Relaxed structures from a DFT study of interstitial W in TeO2 (P41212)

They can include metastable forms and reference structures, such as a clean host or a free molecule. Learned potentials proposed many of the starting structures, and made any amorphous part.

A periodic cell (32 O, 16 Te and 1 W atoms), relaxed in DD-RSH-CAM:
49
Lattice="-9.6885 0 0 0 -9.6885 0 -4.8443 -4.8443 7.7035" pbc="T T T"
Te -4.475 -4.444 0.105
O -7.419 -5.979 0.229
O -7.983 -1.005 0.678
O -2.832 -5.711 0.826
O -3.4 -0.96 0.782
O -9.178 -8.171 0.933
W -6.108 -6.699 1.012
O -4.466 -8.006 1.203
O -9.033 -3.5 1.262
O -4.415 -3.488 1.719
Te -7.562 -2.312 1.897
Te -2.686 -2.216 1.989
Te -7.648 -8.444 2.071
Te -2.39 -6.932 2.127
O -11.149 -10.488 2.488
O -5.982 -10.403 2.511
O -10.585 -5.843 2.634
O -5.875 -5.749 2.658
O -8.603 -11.406 3.335
O -3.672 -11.521 3.523
O -3.458 -6.344 3.531
Te -9.884 -9.819 3.781
Te -4.9 -9.863 3.893
Te -4.842 -4.865 3.922
O -8.393 -6.698 3.955
Te -9.579 -5.198 4.097
O -6.13 -8.234 4.213
O -11.327 -3.609 4.233
O -6.653 -3.587 4.214
O -11.381 -8.361 4.432
O -10.477 -10.849 5.187
O -8.37 -9.208 5.188
O -5.667 -10.836 5.283
O -5.467 -5.761 5.404
Te -11.946 -12.185 5.537
Te -7.385 -7.648 5.462
O -10.447 -5.977 5.524
Te -7.194 -12.238 5.618
Te -12.003 -7.421 5.886
O -13.344 -8.951 6.218
O -13.184 -4.189 6.192
O -8.427 -4.216 6.323
O -6.029 -12.869 6.911
O -10.734 -12.635 6.929
O -6.178 -8.352 7.071
O -10.95 -8.059 7.273
Te -4.846 -4.679 7.338
Te -4.815 -9.467 7.584
Te -9.61 -14.321 7.696

A periodic cell (32 O, 16 Te and 1 W atoms, charge -1, net moment 1 μB), relaxed in DD-RSH-CAM:
49
Lattice="-9.6885 0 0 0 -9.6885 0 -4.8443 -4.8443 7.7035" pbc="T T T"
Te -4.56 -9.686 0.049
Te -4.64 -4.641 0.05
W -7.841 -8.002 0.143
O -8.746 -6.337 0.191
O -2.816 -1.057 0.445
O -3.14 -6.034 0.45
O -8.133 -1.266 0.504
O -4.113 -8.427 1.364
O -3.947 -3.615 1.391
O -8.854 -3.806 1.451
Te -2.585 -7.106 1.858
Te -7.489 -2.22 1.912
Te -2.473 -2.232 1.914
O -8.279 -8.426 1.964
Te -6.845 -7.122 2.439
O -10.873 -5.61 2.377
O -5.948 -5.251 2.4
O -11.016 -10.257 2.594
O -6.338 -10.287 2.574
O -3.974 -11.28 2.757
O -3.639 -6.451 3.214
O -8.694 -11.458 3.275
O -8.325 -6.25 3.385
Te -9.751 -5.049 3.739
Te -5.021 -9.969 3.849
Te -9.754 -9.783 3.842
Te -4.899 -4.891 3.895
O -11.791 -3.14 4.016
O -11.317 -8.514 4.483
O -6.662 -3.901 4.47
O -6.447 -8.936 4.915
O -5.448 -6.271 4.99
O -5.43 -11.333 5.056
O -10.404 -6.066 5.147
Te -12.156 -11.528 5.307
O -10.299 -10.872 5.306
Te -7.187 -12.315 5.688
Te -11.902 -7.393 5.831
Te -6.992 -7.439 5.836
O -13.472 -4.246 6.256
O -8.56 -4.051 6.288
O -13.192 -8.943 6.425
O -8.407 -8.86 6.409
O -6.209 -12.83 7.175
O -10.793 -7.885 7.234
O -5.875 -7.676 7.264
O -11.032 -13.509 7.362
Te -5.085 -4.785 7.537
Te -14.471 -9.487 7.674

A periodic cell (32 O, 16 Te and 1 W atoms, charge -2), relaxed in DD-RSH-CAM:
49
Lattice="-9.6885 0 0 0 -9.6885 0 -4.8443 -4.8443 7.7035" pbc="T T T"
Te -4.811 -9.397 0.121
Te -4.588 -4.655 0.128
W -8.024 -8.772 0.152
O -8.039 -6.503 0.285
O -7.652 -1.125 0.428
O -2.915 -5.792 0.707
O -3.337 -0.839 0.923
O -4.298 -8.037 1.249
O -8.723 -3.617 1.154
O -4.087 -3.434 1.408
O -8.734 -8.502 1.784
Te -7.303 -2.257 1.837
Te -2.566 -7.084 1.985
Te -2.545 -2.112 2.014
Te -7.337 -6.787 2.078
O -5.935 -5.144 2.194
O -6.022 -10.41 2.494
O -10.678 -5.959 2.627
O -11.043 -10.359 2.747
O -8.51 -11.35 3.102
O -3.624 -6.409 3.345
O -3.611 -11.552 3.489
Te -9.679 -9.775 3.845
Te -5.085 -5.003 3.883
Te -5.261 -9.766 4.031
Te -9.732 -5.366 4.116
O -11.078 -3.45 4.07
O -6.898 -8.804 4.412
O -11.295 -8.435 4.429
O -6.015 -6.52 4.353
O -6.76 -3.762 4.393
O -8.796 -7.014 4.588
O -5.69 -11.047 5.281
O -9.934 -10.862 5.305
Te -11.831 -12.068 5.371
O -10.928 -5.851 5.455
Te -7.358 -12.312 5.716
Te -7.228 -7.463 5.751
O -13.107 -13.357 5.896
Te -11.998 -7.554 5.872
O -12.983 -9.364 6.273
O -8.567 -4.18 6.314
O -8.284 -8.965 6.473
O -5.567 -8.197 6.661
O -11.032 -12.963 6.99
O -6.319 -12.832 7.172
O -10.777 -8.015 7.201
Te -5.465 -4.976 7.249
Te -14.292 -9.593 7.569

A periodic cell (32 O and 16 Te atoms), relaxed in HSE06:
48
Lattice="-9.6885 0 0 0 -9.6885 0 -4.8443 -4.8443 7.7035" pbc="T T T"
Te -9.511 -9.524 0.027
Te -4.669 -9.514 0.012
Te -9.502 -4.681 0.016
Te -4.66 -4.68 0.012
O -7.932 -5.987 0.529
O -3.099 -5.997 0.525
O -7.944 -1.143 0.539
O -3.102 -1.139 0.527
O -8.969 -8.408 1.428
O -4.134 -8.409 1.424
O -8.977 -3.561 1.421
O -4.114 -3.56 1.412
Te -7.399 -7.106 1.937
Te -2.564 -7.101 1.94
Te -7.407 -2.266 1.936
Te -2.559 -2.257 1.927
O -10.924 -10.363 2.445
O -6.082 -10.376 2.452
O -10.938 -5.519 2.454
O -6.095 -5.508 2.455
O -8.516 -6.576 3.341
O -8.512 -11.432 3.353
O -3.662 -11.427 3.352
O -3.67 -6.58 3.351
Te -9.825 -9.853 3.868
Te -4.978 -9.846 3.865
Te -9.83 -4.998 3.868
Te -4.988 -4.994 3.871
O -11.412 -8.544 4.385
O -6.571 -8.547 4.381
O -11.427 -3.72 4.391
O -6.564 -3.706 4.398
O -10.355 -10.978 5.261
O -5.499 -10.963 5.27
O -10.333 -6.129 5.269
O -5.505 -6.126 5.27
Te -11.936 -12.28 5.787
Te -7.09 -12.269 5.798
Te -11.93 -7.422 5.789
Te -7.096 -7.423 5.782
O -13.249 -8.984 6.305
O -8.407 -9 6.297
O -13.259 -4.149 6.31
O -8.398 -4.133 6.311
O -10.832 -12.8 7.206
O -5.984 -12.788 7.216
O -10.829 -7.96 7.206
O -5.992 -7.963 7.198

A periodic cell (32 O and 16 Te atoms), relaxed in DD-RSH-CAM:
48
Lattice="-9.6885 0 0 0 -9.6885 0 -4.8443 -4.8443 7.7035" pbc="T T T"
Te -9.479 -9.494 0.017
Te -4.636 -9.499 0.013
Te -9.478 -4.655 0.006
Te -4.628 -4.652 0.014
O -7.94 -5.957 0.551
O -3.1 -5.965 0.555
O -7.948 -1.112 0.558
O -3.101 -1.115 0.561
O -8.953 -8.374 1.391
O -4.121 -8.379 1.392
O -8.959 -3.535 1.382
O -4.1 -3.537 1.39
Te -7.417 -7.073 1.932
Te -2.58 -7.084 1.935
Te -7.426 -2.236 1.931
Te -2.571 -2.237 1.93
O -10.949 -10.369 2.465
O -6.109 -10.381 2.477
O -10.956 -5.535 2.478
O -6.11 -5.521 2.479
O -8.531 -11.413 3.318
O -3.68 -11.411 3.321
O -8.53 -6.561 3.316
O -3.691 -6.566 3.316
Te -9.843 -9.87 3.854
Te -5.002 -9.87 3.864
Te -9.848 -5.024 3.862
Te -5.001 -5.023 3.869
O -11.392 -8.572 4.405
O -6.553 -8.568 4.398
O -11.399 -3.736 4.413
O -6.545 -3.728 4.418
O -10.355 -10.997 5.229
O -5.501 -10.996 5.239
O -10.344 -6.152 5.236
O -5.51 -6.153 5.236
Te -11.905 -12.292 5.782
Te -7.059 -12.29 5.791
Te -11.898 -7.451 5.782
Te -7.054 -7.454 5.777
O -13.209 -8.978 6.328
O -8.37 -8.986 6.323
O -13.213 -4.132 6.335
O -8.364 -4.13 6.339
O -10.791 -12.805 7.169
O -5.948 -12.803 7.177
O -10.791 -7.967 7.171
O -5.949 -7.971 7.163
